Relaxed structures: Ti2O

In Ti2O, every Ti atom was replaced by V, Zr or Hf. Each began in the structure of Ti2O, and the atoms and the lattice relaxed within its symmetry.

Ti2O (P-3m1), relaxed in vdW-DF2 (VASP):
{"group": "P-3m1", "cell": {"a": 3.009, "c": 4.935}, "sites": [["O", "1a", 0, 0, 0], ["Ti", "2d", "1/3", "2/3", 0.2732]]}

Ti2O (P-3m1), relaxed in revTPSS (VASP):
{"group": "P-3m1", "cell": {"a": 2.955, "c": 4.785}, "sites": [["O", "1a", 0, 0, 0], ["Ti", "2d", "1/3", "2/3", 0.268]]}

Ti2O (P-3m1), relaxed in optB88-vdW (SIESTA):
{"group": "P-3m1", "cell": {"a": 2.969, "c": 4.819}, "sites": [["O", "1a", 0, 0, 0], ["Ti", "2d", "1/3", "2/3", 0.2696]]}

V2O (P-3m1), relaxed in vdW-DF2 (VASP):
{"group": "P-3m1", "cell": {"a": 2.744, "c": 5.156}, "sites": [["O", "1a", 0, 0, 0], ["V", "2d", "1/3", "2/3", 0.276]]}

V2O (P-3m1), relaxed in revTPSS (VASP):
{"group": "P-3m1", "cell": {"a": 2.673, "c": 5.041}, "sites": [["O", "1a", 0, 0, 0], ["V", "2d", "1/3", "2/3", 0.2757]]}

V2O (P-3m1), relaxed in HSE06 (our DFT code):
{"group": "P-3m1", "cell": {"a": 2.655, "c": 5.005}, "sites": [["O", "1a", 0, 0, 0], ["V", "2d", "1/3", "2/3", 0.2755]]}

V2O (P-3m1), relaxed in HISS (our DFT code):
{"group": "P-3m1", "cell": {"a": 2.656, "c": 4.969}, "sites": [["O", "1a", 0, 0, 0], ["V", "2d", "1/3", "2/3", 0.2764]]}

Zr2O (P-3m1), relaxed in vdW-DF2 (VASP):
{"group": "P-3m1", "cell": {"a": 3.327, "c": 5.355}, "sites": [["O", "1a", 0, 0, 0], ["Zr", "2d", "1/3", "2/3", 0.2649]]}

Zr2O (P-3m1), relaxed in revTPSS (VASP):
{"group": "P-3m1", "cell": {"a": 3.281, "c": 5.142}, "sites": [["O", "1a", 0, 0, 0], ["Zr", "2d", "1/3", "2/3", 0.2551]]}

Zr2O (P-3m1), relaxed in HISS (our DFT code):
{"group": "P-3m1", "cell": {"a": 3.251, "c": 5.188}, "sites": [["O", "1a", 0, 0, 0], ["Zr", "2d", "1/3", "2/3", 0.2609]]}

Hf2O (P-3m1), relaxed in r2SCAN (our DFT code):
{"group": "P-3m1", "cell": {"a": 3.205, "c": 5.16}, "sites": [["Hf", "2d", "1/3", "2/3", 0.2676], ["O", "1a", 0, 0, 0]]}

Hf2O (P-3m1), relaxed in vdW-DF2 (VASP):
{"group": "P-3m1", "cell": {"a": 3.262, "c": 5.316}, "sites": [["Hf", "2d", "1/3", "2/3", 0.2725], ["O", "1a", 0, 0, 0]]}

Hf2O (P-3m1), relaxed in LDA (GPAW):
{"group": "P-3m1", "cell": {"a": 3.178, "c": 5.019}, "sites": [["Hf", "2d", "1/3", "2/3", 0.2614], ["O", "1a", 0, 0, 0]]}

Hf2O (P-3m1), relaxed in revTPSS (VASP):
{"group": "P-3m1", "cell": {"a": 3.203, "c": 5.091}, "sites": [["Hf", "2d", "1/3", "2/3", 0.2639], ["O", "1a", 0, 0, 0]]}

Hf2O (P-3m1), relaxed in HSE06 (our DFT code):
{"group": "P-3m1", "cell": {"a": 3.211, "c": 5.156}, "sites": [["Hf", "2d", "1/3", "2/3", 0.2671], ["O", "1a", 0, 0, 0]]}

Hf2O (P-3m1), relaxed in HISS (our DFT code):
{"group": "P-3m1", "cell": {"a": 3.196, "c": 5.169}, "sites": [["Hf", "2d", "1/3", "2/3", 0.2691], ["O", "1a", 0, 0, 0]]}

Hf2O (P-3m1), relaxed in optB88-vdW (SIESTA):
{"group": "P-3m1", "cell": {"a": 3.216, "c": 5.186}, "sites": [["Hf", "2d", "1/3", "2/3", 0.2694], ["O", "1a", 0, 0, 0]]}

Hf2O (P-3m1), held on the lattice of Ti2O, relaxed in vdW-DF2 (VASP):
{"group": "P-3m1", "cell": {"a": 3.009, "c": 4.935}, "sites": [["Hf", "2d", "1/3", "2/3", 0.2721], ["O", "1a", 0, 0, 0]]}

Hf2O (P-3m1), held on the lattice of Ti2O, relaxed in revTPSS (VASP):
{"group": "P-3m1", "cell": {"a": 2.955, "c": 4.785}, "sites": [["Hf", "2d", "1/3", "2/3", 0.2672], ["O", "1a", 0, 0, 0]]}

Hf2O (P-3m1), held on the lattice of Ti2O, relaxed in HSE06 (our DFT code):
{"group": "P-3m1", "cell": {"a": 2.934, "c": 4.792}, "sites": [["Hf", "2d", "1/3", "2/3", 0.2693], ["O", "1a", 0, 0, 0]]}

Hf2O (P-3m1), held on the lattice of Ti2O, relaxed in HISS (our DFT code):
{"group": "P-3m1", "cell": {"a": 2.916, "c": 4.799}, "sites": [["Hf", "2d", "1/3", "2/3", 0.2707], ["O", "1a", 0, 0, 0]]}
